Crystal record: As3Se3O (P63/m)

This crystal was derived from Bi3Se3O (P63/m) by replacing Bi by As.

r2SCAN: meta-GGA DFT (VASP), gave the structure
PBEsol: plane-wave DFT (VASP), relaxed for itself
SevenNet-0: machine-learned potential, relaxed for itself

Computing times, on virtual CPUs of a shared Intel Xeon server
Method | k-points | One run
r2SCAN (VASP) | 5×5×6 | 4.5 min on 2 CPUs
PBEsol (VASP) | 5×5×6 | 3.8 min on 1 CPU
OFR2 (VASP) | 5×5×6 | 3.2 min on 2 CPUs
SevenNet-0 | n/a | under 1 s on 1 CPU
One run is the wall time to compute the 14-atom cell from scratch, at fixed geometry with those k-points, plus any analysis of its bands, orbitals and charges, which differs between methods.

In a related crystal, the density of states within 0.4 eV of E_F still moved on a denser k-mesh. The density of states is a broadened average over interpolated bands, and can be 20% or more from the value at the Fermi level itself.

{"space_group": "P63/m (No. 176)", "abc_angstrom": [7.989, 7.989, 5.647], "angles": [90, 90, 120], "sites": [["O", "2c", 0.3333, 0.6667, 0.25], ["Se", "6h", 0.3675, 0.2883, 0.25], ["As", "6h", 0.1307, 0.3937, 0.25]]}

Property | Method and value
Formation energy (eV/atom) | r2SCAN gives −0.190, PBEsol gives −0.245, SevenNet-0 gives −0.210
Volume per atom (Å³) | r2SCAN gives 22.30, PBEsol gives 21.11, SevenNet-0 gives 24.50
Density of states within 0.4 eV of E_F (states/eV per atom) | r2SCAN gives 0.23, PBEsol gives 0.25

It has no band gap in r2SCAN, and the states at the Fermi level are mainly As p and Se p.

At 0 K, SevenNet-0 finds it unstable, with imaginary vibration at the zone centre (down to 93i cm⁻¹).